Orthorhombic LaAg3In2 from first principles

This crystal was built from LaAg3Al2 (Cmmm) by replacing Al by In.

Method
Our DFT code relaxed the cell in r2SCAN, with our DFT code's soft PAW datasets, plane waves to 500 eV, Gaussian smearing of 0.1 eV. A copy was also relaxed with the hybrid HSE06 (our DFT code).

Computing times, on virtual CPUs of a shared Intel Xeon server
Method | k-points | One run
r2SCAN (our DFT code) | 8×8×8 | 2.2 min on 1 CPU
LAK (VASP) | 8×8×8 | not given
HSE06 (our DFT code) | 7×7×7 | 63 s on 6 CPUs
HISS+SOC (our DFT code) | 7×7×7 | 4.2 min on 16 CPUs
One run is the wall time to compute the 6-atom cell from scratch, at fixed geometry with those k-points, plus any analysis of its bands, orbitals and charges, which differs between methods.

The plasma energy is the unscreened one, from the bands' slopes on the Fermi surface, which was sampled on a fine grid of its own, and not on the k-mesh. It is not the plasmon's energy, which is shifted by transitions between bands. Among metals that have been measured, Drude fits to optical data mostly come within 10% of such values for simple and noble metals. They are up to about 40% lower for transition metals and their compounds, and lower still for strongly correlated ones. The mean over directions is a root mean square. The resistivity is only the part that phonons cause in a perfect, ordered crystal, by the Boltzmann equation with harmonic phonons and no thermal expansion. In tests, half of 74 compounds measured 1.1 to 2 times r2SCAN's value, or 1.2 to 2.1 times PBEsol's, in part from their defects. A quarter measured more, carbides often several times as much, and a few about a third less than was computed. The mean over directions is the inverse of the mean conductivity, and is near a polycrystal's value. HSE06 tends to make a metal's bands too wide and its moments too large, so a GGA is often nearer to measurement.

Structure
Orthorhombic, Cmmm (No. 65), with a = 5.905 Å, b = 9.813 Å, c = 4.695 Å
In 4f (1/4, 1/4, 1/2)
Ag 2c (0, 1/2, 1/2), 4i (0, 0.339, 0)
La 2a (0, 0, 0)

Stability
At 0 K, r2SCAN finds no imaginary vibration in a supercell of 72 atoms.

Properties
Formation energy (eV/atom): r2SCAN gives −0.341, HSE06 gives −0.348
Volume per atom (Å³): r2SCAN gives 22.67, HSE06 gives 22.91
Resistivity from phonons at 300 K (mean over directions), in μΩ cm: r2SCAN gives 21.0
Drude plasma energy (mean over directions), in eV: r2SCAN gives 5.07

It has no band gap in r2SCAN. It has none in HSE06 or HISS+SOC either.